Monoclinic Mn2ZnS3 from first principles

Mn2ZnS3 was derived from Mn2ZnS3 (C2/m; itself made from MnS by substitution) by rearranging the Mn and Zn atoms into a pattern of space group C2/m.

How was it computed?
The geometry is from PBEsol (our DFT code, 420 eV cutoff) under symmetry constraints. Values from the machine-learned potential PET-OMat-S follow a separate relaxation.

Computing times, on virtual CPUs of a shared Intel Xeon (Granite Rapids) server
Method | k-points | One run
PBEsol (our DFT code) | 5×6×6 | 1.9 min on 4 CPUs
r2SCAN (our DFT code) | 5×6×6 | 1.7 min on 6 CPUs
HSE03 (VASP) | 3×3×3 | not given
PET-OMat-S | n/a | under 1 s on 1 CPU
One run is the wall time to compute the 12-atom cell from scratch, at fixed geometry with those k-points, plus any analysis of its bands, orbitals and charges, which differs between methods.

The formation energy's elemental references include antiferromagnetic fcc Mn and the S8 molecule. Bulk Mn2ZnS3 (C2/m order) was computed with parallel spins. At its relaxed geometry under PBEsol, the lower of two antiparallel starts ends about 115 meV per magnetic atom lower, so the moment, gap and stability given are not the ground state's. The k-mesh alone can make changes of about 3% in the density of states, so its trend here is hardly resolved.

Where are the atoms?
The crystal is monoclinic (C2/m). Its primitive cell in extended XYZ format, in Å:
12
Lattice="-2.1123 -3.5699 4.5615 2.1526 -3.5287 -4.5102 3.7151 1.8078 4.5079" pbc="T T T"
S 1.641 -5.3 0.783
S 1.611 -1.77 0.778
S 1.082 -3.549 -2.232
S -1.041 -3.55 2.284
S 2.136 0.028 3.764
S 2.149 -3.54 3.806
Mn 3.199 0.029 1.504
Mn 3.219 -3.52 1.53
Mn 2.656 -1.75 -1.512
Mn 0.027 0 0.013
Zn 0.549 -1.77 3.035
Zn 0.022 -3.549 0.026

What does the calculation predict?
Formation energy (eV/atom): PBEsol gives −0.470, PET-OMat-S gives −0.510
Spin moment per atom (μB): PBEsol gives 1.49
Volume per atom (Å³): PBEsol gives 15.70, PET-OMat-S gives 17.19
Bulk modulus (GPa): PET-OMat-S gives 64

It has no band gap in PBEsol, and the states at the Fermi level are mainly Mn d.

What is known of its stability?
At 0 K, PET-OMat-S finds no imaginary vibration at the zone centre. In PBEsol another ordering, of space group C2/c, lies 4 meV/atom lower.